Crystal record: Sc4Ni8Pt8ZnAu3 (Fmm2)

Sc4Ni8Pt8ZnAu3 was derived from ScNi4Au (F-43m) by replacing 50% of the Ni by Pt in an ordered pattern, then replacing 25% of the Au by Zn in an ordered pattern.

Method
The geometry is from r2SCAN (our DFT code, 500 eV cutoff) under symmetry constraints. Single-point runs followed with the hybrid HSE06 (our DFT code). Values from PBEsol (our DFT code) follow a separate relaxation.

Computing times, on virtual CPUs of a shared AMD EPYC server
Method | k-points | One run
r2SCAN (our DFT code) | 5×5×5 | 4.2 min on 2 CPUs
r2SCAN (VASP) | 5×5×5 | not given
PBEsol (our DFT code) | 5×5×5 | 2.6 min on 2 CPUs
r2SCAN (our DFT code, second run) | 5×5×5 | 2.7 min on 2 CPUs
HSE06 (our DFT code) | 5×5×5 | 3.3 min on 16 CPUs
One run is the wall time to compute the 24-atom cell from scratch, at fixed geometry with those k-points, plus any analysis of its bands, orbitals and charges, which differs between methods.

The properties listed below are for a state with no moment on Ni. HSE06 tends to make a metal's bands too wide and its moments too large, so a GGA is often nearer to measurement. The density of states is a broadened average over interpolated bands, and can be 20% or more from the value at the Fermi level itself.

Properties
Property | Method and value
Formation energy (eV/atom) | r2SCAN gives −0.602, PBEsol gives −0.576
Volume per atom (Å³) | r2SCAN gives 14.85, PBEsol gives 14.61
Density of states within 0.4 eV of E_F (states/eV per atom) | r2SCAN gives 0.71, HSE06 gives 0.43, PBEsol gives 0.79

It has no band gap in r2SCAN, and the states at the Fermi level are mainly Ni d and Pt d. It has none in HSE06 either.

Stability
At 0 K, the machine-learned potential PET-OMat-S finds no imaginary vibration at the zone centre. Its r2SCAN energy of mixing from ScNi2Pt2Au and ScNi2Pt2Zn in the Imm2 structure is −8 meV/atom.

Structure
Orthorhombic, Fmm2 (No. 42), with a = 9.667 Å, b = 10.583 Å, c = 13.935 Å
Sc 8d (0.252, 0, 0.2485), 8c (0, 0.2435, 0.0011)
Pt 16e (0.241, 0.1244, 0.4354), 8c (0, 0.3747, 0.1859), 8c (0, 0.1234, 0.1910)
Ni 8d (0.127, 0, 0.0608), 16e (0.124, 0.2542, 0.3114), 8d (0.377, 0, 0.0605)
Zn 4a (0, 0, 0.3819)
Au 8b (1/4, 1/4, 0.1275), 4a (0, 0, 0.8805)